Relaxed structures: PtPdTe2Se2

Films of PtPdTe2Se2 with (010) faces were cut to different thicknesses. Each has the bulk's composition, and bare surfaces. Indices refer to the conventional cell of the ordered crystal (P21/c). The in-plane lattice was held at the bulk's, and all atoms relaxed.

PtPdTe2Se2 (P21/c), relaxed in PBEsol:
{"group": "P2_1/c", "cell": {"a": 6.373, "b": 6.345, "c": 6.395, "beta": 94.64}, "sites": [["Pd", "2d", 0.5, 0, 0.5], ["Pt", "2a", 0, 0, 0], ["Se", "4e", 0.366, 0.1368, 0.134], ["Te", "4e", 0.1418, 0.6269, 0.1402]]}

The (010) surface of PtPdTe2Se2 (P21/c), 6.5 Å film, relaxed in r2SCAN:
12
Lattice="6.4651 -0.0508 0 -0.5089 6.4302 0 0 0 18.027" pbc="T T F"
Te 5.131 5.525 6.31
Se 3.856 2.343 6.541
Pt 3.251 -0.019 7.121
Pd 6.195 3.179 7.127
Se 2.125 4.036 7.605
Te 0.797 0.833 7.756
Te 4.03 0.808 10.271
Se 5.358 4.01 10.422
Pt 0.019 0.007 10.906
Pd 2.962 3.204 10.9
Se 0.624 2.368 11.486
Te 1.898 5.551 11.717

The (010) surface of PtPdTe2Se2 (P21/c), 6.5 Å film, relaxed in PBEsol (doubtful: this method may have relaxed the cell to another structure than the given one):
12
Lattice="6.3921 -0.0353 0 -0.4883 6.3578 0 0 0 18.027" pbc="T T F"
Te 5.042 5.446 6.45
Se 3.868 2.306 6.691
Pt 3.261 0.021 7.482
Pd 6.073 3.212 7.536
Te 0.746 0.818 7.947
Se 2.162 3.968 7.934
Te 3.942 0.8 10.08
Se 5.358 3.95 10.093
Pt 0.065 0.038 10.545
Pd 2.877 3.229 10.491
Se 0.672 2.324 11.336
Te 1.845 5.464 11.576

The (010) surface of PtPdTe2Se2 (P21/c), 9.8 Å film, relaxed in r2SCAN:
18
Lattice="6.4651 -0.0508 0 -0.5089 6.4302 0 0 0 21.2865" pbc="T T F"
Te 5.107 5.271 6.479
Se 4.038 1.986 6.595
Pt 2.796 6.182 7.447
Pd 6.166 2.982 7.508
Te 0.776 0.603 7.971
Se 2.099 3.859 8.073
Te 4.024 0.809 9.869
Se 5.365 3.976 10.01
Pt 0 0 10.643
Pd 2.978 3.19 10.643
Se 0.591 2.404 11.276
Te 1.932 5.57 11.417
Se 3.857 2.52 13.214
Te 5.181 5.776 13.315
Pt 3.16 0.197 13.839
Pd -0.21 3.398 13.779
Se 1.918 4.393 14.691
Te 0.849 1.109 14.807

The (010) surface of PtPdTe2Se2 (P21/c), 9.8 Å film, relaxed in PBEsol:
18
Lattice="6.3921 -0.0353 0 -0.4883 6.3578 0 0 0 21.2865" pbc="T T F"
Te 5.036 5.211 6.525
Se 3.961 2.012 6.698
Pt 2.764 6.125 7.5
Pd 6.071 2.978 7.604
Te 0.757 0.613 8.039
Se 2.06 3.824 8.164
Te 3.986 0.839 9.865
Se 5.304 3.947 9.972
Pt 0 0 10.643
Pd 2.952 3.161 10.643
Se 0.6 2.376 11.314
Te 1.918 5.484 11.421
Se 3.844 2.498 13.123
Te 5.147 5.71 13.248
Pd -0.167 3.345 13.683
Pt 3.14 0.198 13.787
Se 1.942 4.311 14.588
Te 0.868 1.112 14.761

The (010) surface of PtPdTe2Se2 (P21/c), 13.0 Å film, relaxed in r2SCAN:
24
Lattice="6.4651 -0.0508 0 -0.5089 6.4302 0 0 0 24.546" pbc="T T F"
Se 3.985 2.139 6.631
Te 5.059 5.447 6.554
Pt 2.748 6.34 7.548
Pd 6.105 3.184 7.573
Te 0.753 0.799 8.016
Se 2.061 4.008 8.073
Te 4.045 0.918 9.936
Se 5.303 4.109 9.931
Pt 0.026 0.101 10.607
Pd 2.987 3.278 10.643
Se 0.731 2.367 11.485
Te 1.937 5.586 11.503
Te 5.169 5.561 13.043
Se 3.963 2.341 13.061
Pt 3.259 0.075 13.939
Pd -0.246 3.303 13.903
Te 0.812 0.943 14.61
Se 2.07 4.135 14.615
Te 3.985 0.774 16.53
Se 5.294 3.983 16.473
Pd 2.872 3.21 16.973
Pt -0.485 6.365 16.998
Se 0.752 2.165 17.915
Te 1.826 5.473 17.992

The (010) surface of PtPdTe2Se2 (P21/c), 13.0 Å film, relaxed in PBEsol:
24
Lattice="6.3921 -0.0353 0 -0.4883 6.3578 0 0 0 24.546" pbc="T T F"
Te 5.001 5.36 6.601
Se 3.965 2.126 6.709
Pt 2.734 6.261 7.612
Pd 6.058 3.148 7.66
Te 0.752 0.781 8.072
Se 2.069 3.936 8.162
Te 3.993 0.941 9.953
Se 5.284 4.055 9.961
Pt 0.028 0.119 10.608
Pd 2.953 3.28 10.653
Se 0.681 2.393 11.515
Te 1.906 5.535 11.541
Se 3.877 2.375 13.031
Te 5.102 5.517 13.005
Pt 3.224 0.101 13.938
Pd -0.243 3.298 13.892
Te 0.797 0.958 14.593
Se 2.088 4.072 14.585
Se 5.265 3.918 16.384
Te 3.948 0.764 16.474
Pd 2.862 3.166 16.886
Pt -0.462 6.278 16.934
Se 0.769 2.144 17.837
Te 1.805 5.377 17.945

The (010) surface of PtPdTe2Se2 (P21/c), 16.3 Å film, relaxed in r2SCAN:
30
Lattice="6.4651 -0.0508 0 -0.5089 6.4302 0 0 0 27.8055" pbc="T T F"
Se 4.316 1.776 6.564
Te 5.08 5.269 6.67
Pd 6.173 3.031 7.713
Pt 2.809 6.155 7.693
Te 0.851 0.636 8.123
Se 2.087 3.848 8.16
Te 4.097 0.857 9.983
Se 5.256 4.018 9.968
Pd 2.927 3.209 10.633
Pt -0.444 6.42 10.68
Se 0.738 2.287 11.517
Te 1.936 5.524 11.527
Se 3.962 2.23 12.9
Te 5.15 5.461 13.078
Pt 3.233 -0.025 13.903
Pd -0.254 3.215 13.903
Te 0.806 0.919 14.727
Se 1.994 4.149 14.906
Te 4.02 0.855 16.279
Se 5.218 4.092 16.288
Pt 6.4 -0.04 17.125
Pd 3.029 3.171 17.173
Se 0.7 2.361 17.837
Te 1.859 5.523 17.822
Se 3.869 2.532 19.646
Te 5.105 5.744 19.683
Pt 3.147 0.224 20.112
Pd -0.217 3.348 20.093
Te 0.876 1.11 21.135
Se 1.64 4.604 21.242

The (010) surface of PtPdTe2Se2 (P21/c), 16.3 Å film, relaxed in PBEsol:
30
Lattice="6.3921 -0.0353 0 -0.4883 6.3578 0 0 0 27.8055" pbc="T T F"
Se 4.233 1.814 6.66
Te 5.024 5.179 6.713
Pt 2.79 6.089 7.732
Pd 6.123 2.99 7.79
Te 0.83 0.62 8.182
Se 2.104 3.778 8.221
Te 4.05 0.872 9.997
Se 5.267 3.898 10.035
Pd 2.887 3.178 10.655
Pt -0.436 6.347 10.696
Se 0.656 2.331 11.542
Te 1.9 5.445 11.559
Se 3.867 2.239 12.908
Te 5.095 5.41 13.067
Pt 3.196 -0.018 13.903
Pd -0.244 3.179 13.903
Te 0.809 0.913 14.738
Se 2.037 4.083 14.897
Te 4.004 0.878 16.246
Se 5.247 3.991 16.264
Pt 6.34 -0.024 17.11
Pd 3.017 3.145 17.151
Se 0.637 2.424 17.77
Te 1.854 5.451 17.808
Se 3.799 2.545 19.585
Te 5.074 5.703 19.623
Pd -0.22 3.333 20.015
Pt 3.114 0.234 20.074
Te 0.88 1.144 21.093
Se 1.671 4.508 21.146
